Sc6Ag4AlIn (I4/mmm)

This crystal was modelled from Sc3Cu2Al (P4/mmm) by replacing 50% of the Al by In in an ordered pattern, then replacing Cu by Ag.

Method
We optimised the atoms and lattice with plane-wave r2SCAN in our DFT code, keeping the symmetry. We then ran LDA (VASP) on the result. For comparison we relaxed it with PBEsol (our DFT code) and the machine-learned potential PET-OMat-S.

Computing times, on virtual CPUs of a shared AMD EPYC server
Method | k-points | One run
r2SCAN (our DFT code) | 8×8×8 | 2.1 min on 1 CPU
PBEsol (our DFT code) | 8×8×8 | 83 s on 1 CPU
LDA (VASP) | 8×8×8 | not given
r2SCAN+rVV10 (our DFT code) | 8×8×8 | 55 s on 2 CPUs
PET-OMat-S | n/a | under 1 s on 1 CPU
One run is the wall time to compute the 12-atom cell from scratch, at fixed geometry with those k-points, plus any analysis of its bands, orbitals and charges, which differs between methods.

The density of states is a broadened average over interpolated bands, and can be 20% or more from the value at the Fermi level itself.

Structure
data_Sc6Ag4AlIn
_symmetry_space_group_name_H-M 'I4/mmm'
_symmetry_Int_Tables_number 139
_cell_length_a 4.844
_cell_length_b 4.844
_cell_length_c 20.748
_cell_angle_alpha 90
_cell_angle_beta 90
_cell_angle_gamma 90
loop_
_atom_site_label
_atom_site_fract_x
_atom_site_fract_y
_atom_site_fract_z
In1 0 0 0.5
Al1 0 0 0
Sc1 0 0.5 0.25
Sc2 0 0.5 0.0867
Ag1 0 0 0.3334
Ag2 0 0 0.1653

Stability
At 0 K, r2SCAN finds no imaginary vibration at the zone centre.

Properties
Property | r2SCAN | PBEsol | PET-OMat-S | LDA
Formation energy (eV/atom) | −0.368 | −0.367 | −0.335 | n/a
Volume per atom (Å³) | 20.28 | 19.71 | 20.64 | n/a
Bulk modulus (GPa) | n/a | 87 | 76 | n/a
Density of states within 0.4 eV of E_F (states/eV per atom) | 0.74 | 0.87 | n/a | 0.93
Shear modulus (GPa) | n/a | 37 | 29 | n/a
Debye temperature from elasticity (K) | n/a | 309 | 274 | n/a
Highest phonon at Γ (cm⁻¹) | 275 | 275 | 267 | n/a

It has no band gap in r2SCAN, and the states at the Fermi level are mainly Sc d.